Relaxed structures: MgCu2O4

The crystal structure of MgCu2O4 was changed from I41/a to I41/amd, R3m or Fd-3m. The composition was held, and the atoms and the lattice relaxed within each structure's symmetry.

MgCu2O4 (I41/a), relaxed in LDA (CP2K):
{"group": "I4_1/a", "origin": 2, "cell": {"a": 5.34, "c": 9.261}, "sites": [["Cu", "8d", 0, 0, 0.5], ["Mg", "4a", 0, 0.25, 0.125], ["O", "16f", 0.1557, 0.0492, 0.3261]]}

MgCu2O4 (I41/amd), relaxed in PBE (VASP):
{"group": "I4_1/amd", "origin": 2, "cell": {"a": 5.47, "c": 11.254}, "sites": [["Cu", "8c", 0, 0, 0], ["Mg", "4b", 0, 0.25, 0.375], ["O", "16h", 0, 0.0234, 0.7429]]}

MgCu2O4 (R3m), spin-polarized, relaxed in PBE (VASP):
{"group": "R3m", "cell": {"a": 5.957, "c": 14.391}, "sites": [["Cu", "3a", 0, 0, 0.7564], ["Cu", "9b", 0.0019, 0.501, 0.8749], ["Mg", "3a", 0, 0, 0.3746], ["Mg", "3a", 0, 0, 0.9877], ["O", "3a", 0, 0, 0.1261], ["O", "3a", 0, 0, 0.6253], ["O", "9b", 0.0273, 0.5137, 0.1365], ["O", "9b", 0.1833, 0.3667, 0.9485]]}

MgCu2O4 (Fd-3m), spin-polarized, relaxed in PBE (VASP):
{"group": "Fd-3m", "origin": 2, "cell": {"a": 8.422}, "sites": [["Cu", "16d", 0, 0, 0.5], ["Mg", "8a", 0.125, 0.125, 0.125], ["O", "32e", 0.011, 0.011, 0.739]]}

MgCu2O4 (Fd-3m), spin-polarized, relaxed in LDA (CP2K) (doubtful):
{"group": "Fd-3m", "origin": 2, "cell": {"a": 8.285}, "sites": [["Cu", "16d", 0, 0, 0.5], ["Mg", "8a", 0.125, 0.125, 0.125], ["O", "32e", 0.013, 0.013, 0.737]]}
